Relaxed structures: TlNbOBr4

In TlNbOBr4, a fraction x of the Nb atoms was replaced by Ta. Every composition used one cell of 14 atoms with 2 of these sites, and the atoms and the lattice relaxed.

TlNbOBr4 (C2), relaxed in rev-vdW-DF2 (VASP):
{"group": "C2", "cell": {"a": 13.105, "b": 3.963, "c": 7.694, "beta": 107.6}, "sites": [["Br", "4c", 0.1427, 0.4882, 0.8367], ["Br", "4c", 0.1468, 0.4885, 0.308], ["Nb", "2a", 0, 0.5472, 0], ["O", "2a", 0, 0.9996, 0], ["Tl", "2b", 0, 0.997, 0.5]]}

TlTaOBr4 (C2), relaxed in rev-vdW-DF2 (VASP):
{"group": "C2", "cell": {"a": 13.217, "b": 3.885, "c": 7.751, "beta": 107.58}, "sites": [["Br", "4c", 0.142, 0.4998, 0.3375], ["Br", "4c", 0.1463, 0.4998, 0.806], ["O", "2b", 0, 0.9995, 0.5], ["Ta", "2b", 0, 0.4986, 0.5], ["Tl", "2a", 0, 0.9996, 0]]}
